Relaxed structures: IrPt2

Films of IrPt2 with (10-10) faces were cut to different thicknesses. Each has the bulk's composition, and bare surfaces. Indices refer to the conventional cell of the ordered crystal (P-3m1). On the cubic axes of the simpler crystal in which Ir and Pt aren't told apart, (10-10) is of the type {211}. The in-plane lattice was held at the bulk's, and all atoms relaxed.

IrPt2 (P-3m1), relaxed in r2SCAN+SOC:
{"group": "P-3m1", "cell": {"a": 2.774, "c": 6.723}, "sites": [["Ir", "1a", 0, 0, 0], ["Pt", "2d", "1/3", "2/3", 0.329]]}

The (10-10) surface of IrPt2 (P-3m1), 7.2 Å film, relaxed in r2SCAN:
9
Lattice="2.7761 0 0 0 6.7053 0 0 0 19.38" pbc="T T F"
Pt 0 2 6.622
Ir 1.388 6.602 7.429
Pt 0 4.4 7.808
Pt 1.388 2.235 8.986
Ir 0 0 9.69
Pt 1.388 4.471 10.394
Pt 0 2.305 11.572
Ir 1.388 0.103 11.951
Pt 0 4.705 12.758

The (10-10) surface of IrPt2 (P-3m1), 7.2 Å film, relaxed in PBEsol:
9
Lattice="2.7614 0 0 0 6.6798 0 0 0 19.38" pbc="T T F"
Pt 0 2.041 6.644
Ir 1.381 6.613 7.432
Pt 0 4.42 7.854
Pt 1.381 2.228 8.986
Ir 0 0 9.69
Pt 1.381 4.451 10.394
Pt 0 2.26 11.526
Ir 1.381 0.066 11.948
Pt 0 4.638 12.736

The (10-10) surface of IrPt2 (P-3m1), 7.2 Å film, relaxed in r2SCAN+SOC:
9
Lattice="2.7744 0 0 0 6.7221 0 0 0 19.38" pbc="T T F"
Pt 0 2.031 6.631
Ir 1.387 6.637 7.423
Pt 0 4.435 7.842
Pt 1.387 2.247 8.978
Ir 0 0 9.69
Pt 1.387 4.475 10.402
Pt 0 2.288 11.538
Ir 1.387 0.085 11.957
Pt 0 4.691 12.749

The (10-10) surface of IrPt2 (P-3m1), 12.0 Å film, relaxed in r2SCAN:
15
Lattice="2.7761 0 0 0 6.7053 0 0 0 24.165" pbc="T T F"
Pt 0 2.048 6.587
Ir 1.388 6.657 7.425
Pt 0 4.471 7.811
Pt 1.388 2.29 8.923
Ir 0 0.005 9.7
Pt 1.388 4.53 10.454
Pt 0 2.232 11.288
Ir 1.388 0 12.083
Pt 0 4.473 12.877
Pt 1.388 2.176 13.711
Ir 0 6.7 14.465
Pt 1.388 4.415 15.242
Pt 0 2.234 16.354
Ir 1.388 0.048 16.74
Pt 0 4.657 17.578

The (10-10) surface of IrPt2 (P-3m1), 12.0 Å film, relaxed in PBEsol:
15
Lattice="2.7614 0 0 0 6.6798 0 0 0 24.165" pbc="T T F"
Pt 0 2.069 6.621
Ir 1.381 6.651 7.441
Pt 0 4.47 7.876
Pt 1.381 2.272 8.942
Ir 0 0.002 9.713
Pt 1.381 4.505 10.461
Pt 0 2.22 11.297
Ir 1.381 0 12.083
Pt 0 4.46 12.868
Pt 1.381 2.175 13.704
Ir 0 6.678 14.452
Pt 1.381 4.408 15.223
Pt 0 2.21 16.289
Ir 1.381 0.029 16.724
Pt 0 4.61 17.544

The (10-10) surface of IrPt2 (P-3m1), 12.0 Å film, relaxed in r2SCAN+SOC:
15
Lattice="2.7744 0 0 0 6.7221 0 0 0 24.165" pbc="T T F"
Pt 0 2.046 6.594
Ir 1.387 6.663 7.422
Pt 0 4.47 7.813
Pt 1.387 2.288 8.923
Ir 0 0.005 9.701
Pt 1.387 4.536 10.448
Pt 0 2.235 11.291
Ir 1.387 0 12.083
Pt 0 4.487 12.874
Pt 1.387 2.186 13.717
Ir 0 6.717 14.464
Pt 1.387 4.434 15.242
Pt 0 2.252 16.352
Ir 1.387 0.059 16.743
Pt 0 4.676 17.571

The (10-10) surface of IrPt2 (P-3m1), 16.7 Å film, relaxed in r2SCAN:
21
Lattice="2.7761 0 0 0 6.7053 0 0 0 28.95" pbc="T T F"
Pt 0 2.028 6.581
Ir 1.388 6.635 7.416
Pt 0 4.448 7.785
Pt 1.388 2.275 8.921
Ir 0 6.698 9.692
Pt 1.388 4.518 10.436
Pt 0 2.232 11.284
Ir 1.388 6.698 12.054
Pt 0 4.501 12.882
Pt 1.388 2.197 13.668
Ir 0 0 14.475
Pt 1.388 4.509 15.282
Pt 0 2.205 16.068
Ir 1.388 0.007 16.897
Pt 0 4.473 17.666
Pt 1.388 2.187 18.514
Ir 0 0.007 19.258
Pt 1.388 4.431 20.029
Pt 0 2.257 21.165
Ir 1.388 0.07 21.534
Pt 0 4.677 22.369

The (10-10) surface of IrPt2 (P-3m1), 16.7 Å film, relaxed in PBEsol:
21
Lattice="2.7614 0 0 0 6.6798 0 0 0 28.95" pbc="T T F"
Pt 0 2.054 6.629
Ir 1.381 6.634 7.448
Pt 0 4.453 7.867
Pt 1.381 2.263 8.952
Ir 0 6.674 9.719
Pt 1.381 4.498 10.46
Pt 0 2.221 11.304
Ir 1.381 6.676 12.074
Pt 0 4.483 12.885
Pt 1.381 2.194 13.677
Ir 0 0 14.475
Pt 1.381 4.486 15.273
Pt 0 2.197 16.065
Ir 1.381 0.004 16.876
Pt 0 4.459 17.646
Pt 1.381 2.182 18.49
Ir 0 0.005 19.231
Pt 1.381 4.416 19.998
Pt 0 2.227 21.083
Ir 1.381 0.046 21.502
Pt 0 4.626 22.321

The (10-10) surface of IrPt2 (P-3m1), 16.7 Å film, relaxed in r2SCAN+SOC:
21
Lattice="2.7744 0 0 0 6.7221 0 0 0 28.95" pbc="T T F"
Pt 0 2.043 6.588
Ir 1.387 6.657 7.411
Pt 0 4.465 7.806
Pt 1.387 2.28 8.917
Ir 0 6.718 9.695
Pt 1.387 4.527 10.436
Pt 0 2.235 11.284
Ir 1.387 6.716 12.057
Pt 0 4.511 12.877
Pt 1.387 2.205 13.672
Ir 0 0 14.475
Pt 1.387 4.517 15.278
Pt 0 2.211 16.073
Ir 1.387 0.006 16.893
Pt 0 4.487 17.666
Pt 1.387 2.195 18.514
Ir 0 0.004 19.255
Pt 1.387 4.442 20.033
Pt 0 2.257 21.144
Ir 1.387 0.065 21.539
Pt 0 4.679 22.362

The (10-10) surface of IrPt2 (P-3m1), 21.5 Å film, relaxed in r2SCAN:
27
Lattice="2.7761 0 0 0 6.7053 0 0 0 33.735" pbc="T T F"
Pt 0 2.028 6.569
Ir 1.388 6.636 7.407
Pt 0 4.448 7.777
Pt 1.388 2.275 8.911
Ir 0 6.699 9.681
Pt 1.388 4.521 10.423
Pt 0 2.233 11.276
Ir 1.388 6.702 12.051
Pt 0 4.498 12.867
Pt 1.388 2.197 13.664
Ir 0 6.692 14.461
Pt 1.388 4.499 15.275
Pt 0 2.202 16.06
Ir 1.388 0 16.868
Pt 0 4.504 17.675
Pt 1.388 2.207 18.46
Ir 0 0.013 19.274
Pt 1.388 4.508 20.071
Pt 0 2.207 20.868
Ir 1.388 0.004 21.684
Pt 0 4.472 22.459
Pt 1.388 2.184 23.312
Ir 0 0.006 24.054
Pt 1.388 4.43 24.824
Pt 0 2.258 25.958
Ir 1.388 0.069 26.328
Pt 0 4.678 27.166

The (10-10) surface of IrPt2 (P-3m1), 21.5 Å film, relaxed in PBEsol:
27
Lattice="2.7614 0 0 0 6.6798 0 0 0 33.735" pbc="T T F"
Pt 0 2.061 6.632
Ir 1.381 6.642 7.452
Pt 0 4.46 7.873
Pt 1.381 2.268 8.956
Ir 0 -0.001 9.723
Pt 1.381 4.504 10.462
Pt 0 2.226 11.308
Ir 1.381 0.002 12.083
Pt 0 4.484 12.885
Pt 1.381 2.197 13.684
Ir 0 6.673 14.477
Pt 1.381 4.481 15.278
Pt 0 2.197 16.068
Ir 1.381 0 16.868
Pt 0 4.483 17.667
Pt 1.381 2.198 18.457
Ir 0 0.007 19.259
Pt 1.381 4.483 20.051
Pt 0 2.196 20.85
Ir 1.381 6.678 21.652
Pt 0 4.454 22.427
Pt 1.381 2.176 23.273
Ir 0 0.001 24.012
Pt 1.381 4.412 24.779
Pt 0 2.22 25.862
Ir 1.381 0.038 26.283
Pt 0 4.619 27.103

The (10-10) surface of IrPt2 (P-3m1), 21.5 Å film, relaxed in r2SCAN+SOC:
27
Lattice="2.7744 0 0 0 6.7221 0 0 0 33.735" pbc="T T F"
Pt 0 2.045 6.578
Ir 1.387 6.658 7.404
Pt 0 4.465 7.799
Pt 1.387 2.28 8.908
Ir 0 6.716 9.686
Pt 1.387 4.527 10.427
Pt 0 2.234 11.274
Ir 1.387 6.717 12.054
Pt 0 4.508 12.865
Pt 1.387 2.205 13.666
Ir 0 6.712 14.464
Pt 1.387 4.508 15.271
Pt 0 2.209 16.063
Ir 1.387 0 16.868
Pt 0 4.513 17.672
Pt 1.387 2.214 18.464
Ir 0 0.01 19.271
Pt 1.387 4.517 20.069
Pt 0 2.214 20.87
Ir 1.387 0.005 21.681
Pt 0 4.488 22.461
Pt 1.387 2.195 23.308
Ir 0 0.006 24.049
Pt 1.387 4.442 24.827
Pt 0 2.257 25.936
Ir 1.387 0.064 26.331
Pt 0 4.678 27.157
